Relaxed structures: Ba5Sr4

Films of Ba5Sr4 with (100) faces were cut to different thicknesses. Each has the bulk's composition, and bare surfaces. The in-plane lattice was held at the bulk's, and all atoms relaxed.

Ba5Sr4 (I4/mmm), relaxed in PBEsol:
{"group": "I4/mmm", "cell": {"a": 14.31, "c": 4.835}, "sites": [["Ba", "2a", 0, 0, 0], ["Ba", "8h", 0.1661, 0.1661, 0.5], ["Sr", "8i", 0, 0.3359, 0]]}

The (100) surface of Ba5Sr4 (I4/mmm), 7.2 Å film, relaxed in r2SCAN:
9
Lattice="14.7685 0 0 0 5.0163 0 0 0 17.755" pbc="T T F"
Sr 0 0 6.388
Ba 4.821 0 6.408
Ba 9.947 0 6.408
Sr 2.295 2.508 8.878
Ba 7.384 2.508 8.878
Sr 12.474 2.508 8.878
Ba 4.821 0 11.347
Ba 9.947 0 11.347
Sr 0 0 11.367

The (100) surface of Ba5Sr4 (I4/mmm), 7.2 Å film, relaxed in PBEsol:
9
Lattice="14.3102 0 0 0 4.8346 0 0 0 17.755" pbc="T T F"
Sr 0 0 6.463
Ba 4.693 0 6.464
Ba 9.617 0 6.464
Sr 2.257 2.417 8.878
Ba 7.155 2.417 8.878
Sr 12.053 2.417 8.878
Sr 0 0 11.292
Ba 4.693 0 11.291
Ba 9.617 0 11.291

The (100) surface of Ba5Sr4 (I4/mmm), 14.3 Å film, relaxed in r2SCAN:
18
Lattice="14.7685 0 0 0 5.0163 0 0 0 24.91" pbc="T T F"
Ba 4.844 0 6.213
Ba 9.924 0 6.213
Sr 0 0 6.352
Sr 2.355 2.508 8.826
Ba 7.384 2.508 8.806
Sr 12.413 2.508 8.826
Ba 4.876 0 11.161
Ba 9.893 0 11.161
Sr 0 0 11.256
Ba 2.508 2.508 13.749
Sr 7.384 2.508 13.654
Ba 12.26 2.508 13.749
Ba 0 0 16.104
Sr 5.029 0 16.084
Sr 9.739 0 16.084
Sr 7.384 2.508 18.558
Ba 2.54 2.508 18.697
Ba 12.228 2.508 18.697

The (100) surface of Ba5Sr4 (I4/mmm), 14.3 Å film, relaxed in PBEsol:
18
Lattice="14.3102 0 0 0 4.8346 0 0 0 24.91" pbc="T T F"
Ba 4.719 0 6.404
Ba 9.592 0 6.404
Sr 0 0 6.513
Sr 2.296 2.417 8.943
Ba 7.155 2.417 8.929
Sr 12.014 2.417 8.943
Ba 4.732 0 11.208
Ba 9.578 0 11.208
Sr 0 0 11.301
Sr 7.155 2.417 13.609
Ba 2.423 2.417 13.702
Ba 11.887 2.417 13.702
Ba 0 0 15.981
Sr 4.859 0 15.967
Sr 9.451 0 15.967
Sr 7.155 2.417 18.397
Ba 2.436 2.417 18.506
Ba 11.874 2.417 18.506

The (100) surface of Ba5Sr4 (I4/mmm), 21.5 Å film, relaxed in r2SCAN:
27
Lattice="14.7685 0 0 0 5.0163 0 0 0 32.065" pbc="T T F"
Ba 4.852 0 6.094
Ba 9.917 0 6.094
Sr 0 0 6.305
Sr 2.389 2.508 8.732
Ba 7.384 2.508 8.684
Sr 12.38 2.508 8.732
Ba 4.915 0 11.048
Ba 9.854 0 11.048
Sr 0 0 11.091
Ba 2.496 2.508 13.576
Sr 7.384 2.508 13.567
Ba 12.272 2.508 13.576
Ba 0 0 16.032
Sr 5.01 0 16.032
Sr 9.758 0 16.032
Ba 2.496 2.508 18.489
Sr 7.384 2.508 18.498
Ba 12.272 2.508 18.489
Sr 0 0 20.974
Ba 4.915 0 21.017
Ba 9.854 0 21.017
Sr 2.389 2.508 23.333
Sr 12.38 2.508 23.333
Ba 7.384 2.508 23.381
Sr 0 0 25.76
Ba 4.852 0 25.971
Ba 9.917 0 25.971

The (100) surface of Ba5Sr4 (I4/mmm), 21.5 Å film, relaxed in PBEsol:
27
Lattice="14.3102 0 0 0 4.8346 0 0 0 32.065" pbc="T T F"
Ba 4.711 0 6.374
Ba 9.599 0 6.374
Sr 0 0 6.546
Sr 2.323 2.417 8.947
Ba 7.155 2.417 8.886
Sr 11.987 2.417 8.947
Ba 4.774 0 11.191
Ba 9.536 0 11.191
Sr 0 0 11.254
Sr 7.155 2.417 13.63
Ba 2.417 2.417 13.651
Ba 11.893 2.417 13.651
Ba 0 0 16.032
Sr 4.845 0 16.032
Sr 9.465 0 16.032
Ba 2.417 2.417 18.414
Sr 7.155 2.417 18.435
Ba 11.893 2.417 18.414
Sr 0 0 20.811
Ba 4.774 0 20.874
Ba 9.536 0 20.874
Sr 2.323 2.417 23.118
Sr 11.987 2.417 23.118
Ba 7.155 2.417 23.179
Sr 0 0 25.519
Ba 4.711 0 25.691
Ba 9.599 0 25.691
